Computed properties of Nb3MoSe8 (Pmm2)

This crystal was derived from W3MoSe8 (Pmm2; itself made from WSe2 by substitution) by replacing W by Nb.

Method
We optimised the atoms and lattice with plane-wave rev-vdW-DF2 in VASP, keeping the symmetry.

Computing times, on virtual CPUs of a shared server
Method | k-points | One run
rev-vdW-DF2 (VASP) | 9×2×5 | 3 min on 4 CPUs
LAK (VASP) | 9×2×5 | 9.9 min on 2 CPUs
One run is the wall time to compute the 12-atom cell from scratch, at fixed geometry with those k-points, plus any analysis of its bands, orbitals and charges, which differs between methods.

The density of states is a broadened average over interpolated bands, and can be 20% or more from the value at the Fermi level itself. In a related crystal, the density of states within 0.4 eV of E_F still moved on a denser k-mesh.

Structure
The crystal is orthorhombic, Pmm2 (No. 25), with a = 3.417 Å, b = 12.795 Å, c = 5.923 Å. Its sites are Se 2h (1/2, 0.1313, 0.162), 2g (0, 0.3682, 0.335), 2g (0, 0.1282, 0.670), 2h (1/2, 0.3672, 0.834); Mo 1c (1/2, 0, 0.836); Nb 1a (0, 0, 0.328), 1d (1/2, 1/2, 0.167), 1b (0, 1/2, 0.669).

Properties
Property | rev-vdW-DF2
Formation energy (eV/atom) | −0.814
Volume per atom (Å³) | 21.58
Density of states within 0.4 eV of E_F (states/eV per atom) | 0.63

It has no band gap in rev-vdW-DF2, and the states at the Fermi level are mainly Nb d and Se p. The tight-binding model GFN1-xTB has no result, as it relaxes the crystal to another structure.